Crystal record: ScPtAuCu (Pmmm)

ScPtAuCu was modelled from ScPtNiCu (Pmmm) by replacing Ni by Au.

Structure relaxed by PBEsol in the program VASP. Also run on that structure: the hybrid HSE06 (VASP) and r2SCAN (Quantum ESPRESSO). Relaxed separately: the machine-learned potential PET-OMat-S.

Computing times, on virtual CPUs of a shared Intel Xeon server
Method | k-points | One run
PBEsol (VASP) | 11×10×10 | not given
r2SCAN (Quantum ESPRESSO) | 11×10×10 | 9 min on 8 CPUs
rMS-RPBEl (VASP) | 11×10×10 | not given
HSE06 (VASP) | 10×8×8 | not given
HSE12s (VASP) | 10×8×8 | not given
PET-OMat-S | n/a | under 1 s on 1 CPU
One run is the wall time to compute the 4-atom cell from scratch, at fixed geometry with those k-points, plus any analysis of its bands, orbitals and charges, which differs between methods. HSE06 (VASP) takes its exact exchange from every second k-point along each axis.

The Fermi velocity is from interpolated bands, which at times puts it 10 to 20% too low. HSE06 tends to make a metal's bands too wide and its moments too large, so a GGA is often nearer to measurement. The density of states is a broadened average over interpolated bands, and can be 20% or more from the value at the Fermi level itself.

The crystal is orthorhombic (Pmmm). Its primitive cell in extended XYZ format, in Å:
4
Lattice="3.9199 0 0 0 4.0738 0 0 0 3.8953" pbc="T T T"
Sc 0 0 0
Au 1.96 2.037 0
Cu 0 2.037 1.948
Pt 1.96 0 1.948

Formation energy (eV/atom): PBEsol gives −0.609, PET-OMat-S gives −0.608
Volume per atom (Å³): PBEsol gives 15.55, PET-OMat-S gives 16.27
Bulk modulus (GPa): PET-OMat-S gives 136
Density of states at E_F (states/eV per atom): PBEsol gives 0.66, HSE06 gives 0.38, r2SCAN gives 0.57
Highest phonon at Γ (cm⁻¹): PET-OMat-S gives 211
Mean Fermi velocity (10⁵ m/s): PBEsol gives 3.8, HSE06 gives 6.4, r2SCAN gives 4.4

It has no band gap in PBEsol. It has none in HSE06 or HSE12s either.

At 0 K, PBEsol in the program GPAW finds no imaginary vibration at the zone centre, though PET-OMat-S finds a vibration that is very soft or unstable.